Orthorhombic Ho2CrNi2Si5 from first principles

The starting structure is that of Dy2Ni3Si5 (Ibam), with Dy replaced by Ho, and the Ni on one of its sites replaced by Cr.

VASP relaxed the atoms and the lattice in PBE, with PBE PAW potentials (Si, Cr_pv, Ni_pv, Ho_3), a 520 eV cutoff, Gaussian smearing of 0.1 eV and 5×5×5 k-points along the computed cell's own vectors. The spins are collinear and spin–orbit coupling is left out, so no moment has an orbital part. An atom's moment is the part within a sphere round it, so the atoms' moments needn't add up to the cell's.

Computing times, on virtual CPUs of a shared Intel Xeon server
Method | k-points | Work | Runs | Total CPU time
PBE (VASP) | 5×5×5 | 1 cell of 20 atoms, relaxed | 5 | 5.5 h
A total includes any relaxation, mostly from another method's geometry, and further runs for band edges, spin states, other properties or references, whose cells and meshes can differ.

The 4f electrons of Ho are frozen in the core, as in Ho³⁺, so no computed moment includes theirs. By Hund's rules the free ion has 10 μB, from spin and orbit together, and a crystal's field can lower that. The PBE formation energy is against the pure elements, each relaxed by the same method, and has no fitted corrections. In a test on known compounds, such values lay typically 0.05 eV per atom from measured enthalpies, and over 0.18 in one case of ten. It doesn't show whether the crystal is stable against other compounds.

Property | Method and value
Net spin moment of the 20-atom cell, without the 4f electrons of Ho | PBE gives 0.00 μB
Formation energy | PBE gives −0.693 eV/atom
Volume | PBE gives 15.13 Å³ per atom

In PBE the state given has no atom with a moment of 0.1 μB or more, and no gap or one of under 0.1 eV. Its spins started with sizes of 3 μB on Cr and 1.5 μB on Ni. The crystal was first relaxed from a start with parallel spins, and two other patterns of signs were then tried at that geometry. Both ended with much the same moments as the first. An order that wasn't tried may lie lower. The relaxation kept the symmetry of the atoms and their starting spins. Any distortions of under 0.02 Å were then averaged out.

The crystal is orthorhombic, Ibam (No. 72), with a = 9.681 Å, b = 11.336 Å, c = 5.515 Å. These and the sites are of the conventional cell, and the computed one has 20 atoms.

Element | Site | Position | Spin moment in PBE, without the 4f electrons of Ho (μB)
Si | 4a | 0, 0, 1/4 | 0.00
Si | 8g | 0, 0.2721, 1/4 | 0.00
Si | 8j | 0.1600, 0.3946, 0 | 0.00
Cr | 4b | 0, 1/2, 1/4 | 0.00
Ni | 8j | 0.3909, 0.3624, 0 | 0.00
Ho | 8j | 0.2358, 0.1309, 0 | 0.00